Crystal record: In3B2NAs4 (R3m)

In3B2NAs4 was built from Ga3B2NP4 (R3m; itself made from GaP by substitution) by replacing P by As, then replacing Ga by In.

How was it computed?
The geometry is from r2SCAN (500 eV cutoff) under symmetry constraints. Values from the hybrid HSE06, PBEsol and the machine-learned potential MACE-MPA-0 follow a separate relaxation.

Computing times, on virtual CPUs of a shared Intel Xeon server
Method | k-points | One run
r2SCAN | 10×10×10 | 3.5 min on 2 CPUs
PBEsol | 10×10×10 | 4 min on 1 CPU
r2SCAN+SOC | 10×10×10 | 4 min on 4 CPUs
HSE06 | 10×10×10 | 3.1 min on 16 CPUs
HISS | 10×10×10 | 2.1 min on 16 CPUs
MACE-MPA-0 | n/a | under 1 s on 1 CPU
One run is the wall time to compute the 10-atom cell from scratch, at fixed geometry with those k-points, plus any analysis of its bands, orbitals and charges, which differs between methods.

HSE06 tends to make a metal's bands too wide and its moments too large, so a GGA is often nearer to measurement. The density of states is a broadened average over interpolated bands, and can be 20% or more from the value at the Fermi level itself.

Where are the atoms?
The crystal is trigonal (R3m). Its primitive cell in POSCAR format:
In3B2NAs4
1.0
-3.754 0 0
1.877 -3.2511 0
1.877 1.0837 16.033
B N As In
2 1 4 3
Direct
0.9943 0.9971 0.9914
0.6022 0.8011 0.4033
0.1005 0.5503 0.6508
0.9094 0.9547 0.8641
0.2958 0.1479 0.4437
0.5168 0.7584 0.2751
0.6879 0.3439 0.0318
0.1894 0.5947 0.784
0.407 0.2035 0.6104
0.7968 0.3984 0.1952

What does the calculation predict?
Property | r2SCAN | HSE06 | PBEsol | MACE-MPA-0
Formation energy (eV/atom) | 0.144 | 0.204 | 0.241 | 0.242
Volume per atom (Å³) | 19.57 | 19.42 | 19.20 | 20.24
Bulk modulus (GPa) | n/a | n/a | n/a | 63
Density of states at E_F (states/eV per atom) | 0.12 | 0.08 | 0.22 | n/a
Highest phonon at Γ (cm⁻¹) | 632 | n/a | 610 | 443

It has no band gap in r2SCAN. It has none in HSE06 or HISS either.

What is known of its stability?
At 0 K, r2SCAN finds no imaginary vibration at the zone centre. In r2SCAN it is unstable against its elements.